Relaxed structures: CrSb

Films of CrSb with (11-20) faces were cut to different thicknesses. Each has the bulk's composition, and bare surfaces. The in-plane lattice was held at the bulk's, and all atoms relaxed.

CrSb (P63/mmc), spin-polarized, relaxed in PBE (VASP):
{"group": "P6_3/mmc", "cell": {"a": 4.015, "c": 5.86}, "sites": [["Cr", "2a", 0, 0, 0], ["Sb", "2c", "1/3", "2/3", 0.25]]}

The (11-20) surface of CrSb (P63/mmc), 4.0 Å film, spin-polarized, relaxed in PBE (VASP):
8
Lattice="5.8597 0 0 0 6.954 0 0 0 15.0029" pbc="T T F"
Sb 4.395 1.738 6.039
Sb 1.465 5.216 6.039
Cr 0 0 7.502
Cr 2.93 0 7.502
Cr 0 3.477 7.501
Cr 2.93 3.477 7.501
Sb 1.465 1.739 8.964
Sb 4.395 5.215 8.964

The (11-20) surface of CrSb (P63/mmc), 6.0 Å film, spin-polarized, relaxed in PBE (VASP):
12
Lattice="5.8597 0 0 0 6.954 0 0 0 17.0059" pbc="T T F"
Sb 4.395 1.207 6.505
Sb 1.465 5.747 6.505
Cr 0 3.477 6.608
Cr 2.93 3.477 6.608
Cr 0 0 8.503
Cr 2.93 0 8.503
Sb 1.465 2.255 8.503
Sb 4.395 4.699 8.503
Cr 0 3.477 10.398
Cr 2.93 3.477 10.398
Sb 4.395 1.207 10.501
Sb 1.465 5.747 10.501

The (11-20) surface of CrSb (P63/mmc), 8.0 Å film, spin-polarized, relaxed in PBE (VASP):
16
Lattice="5.8597 0 0 0 6.954 0 0 0 19.0088" pbc="T T F"
Sb 4.395 1.253 6.368
Sb 1.465 5.701 6.368
Cr 0 3.477 6.755
Cr 2.93 3.477 6.755
Cr 0 0 8.296
Cr 2.93 0 8.296
Sb 1.465 2.295 8.662
Sb 4.395 4.659 8.662
Sb 4.395 1.182 10.346
Sb 1.465 5.772 10.346
Cr 0 3.477 10.713
Cr 2.93 3.477 10.713
Cr 0 0 12.254
Cr 2.93 0 12.254
Sb 1.465 2.224 12.641
Sb 4.395 4.73 12.641
